MgHf2Ti3Ni6 (Immm)

MgHf2Ti3Ni6 was modelled from MgTi5Ni6 (Immm) by replacing 40% of the Ti by Hf in an ordered pattern.

VASP relaxed the cell in r2SCAN, with PBE PAW potentials (Mg, Ti_sv, Ni, Hf_pv), a 450 eV cutoff, Gaussian smearing of 0.1 eV. A copy was also relaxed with PBEsol (VASP) and the machine-learned potential MACE-MPA-0.

Computing times, on virtual CPUs of a shared Intel Xeon server
Method | k-points | One run
r2SCAN (VASP) | 8×8×8 | 4.4 min on 16 CPUs
PBEsol (VASP) | 8×8×8 | 2.3 min on 8 CPUs
MACE-MPA-0 | n/a | under 1 s on 1 CPU
One run is the wall time to compute the 12-atom cell from scratch, at fixed geometry with those k-points, plus any analysis of its bands, orbitals and charges, which differs between methods.

The properties listed below are for a state with no moment on Ni. The density of states is a broadened average over interpolated bands, and can be 20% or more from the value at the Fermi level itself.

Orthorhombic, Immm (No. 71), with a = 4.275 Å, b = 6.210 Å, c = 12.963 Å
Mg 2a (0, 0, 0)
Ti 2d (0, 1/2, 0), 4i (0, 0, 0.3315)
Hf 4j (1/2, 0, 0.1561)
Ni 4h (0, 0.208, 1/2), 8l (0, 0.275, 0.1787)

Formation energy (eV/atom): r2SCAN gives −0.375, PBEsol gives −0.386, MACE-MPA-0 gives −0.385
Volume per atom (Å³): r2SCAN gives 14.34, PBEsol gives 14.10, MACE-MPA-0 gives 14.68
Bulk modulus (GPa): MACE-MPA-0 gives 124
Density of states within 0.4 eV of E_F (states/eV per atom): r2SCAN gives 0.81, PBEsol gives 0.93

It has no band gap in r2SCAN, and the states at the Fermi level are mainly Ni d and Ti d.

At 0 K, MACE-MPA-0 finds a vibration that is very soft or unstable.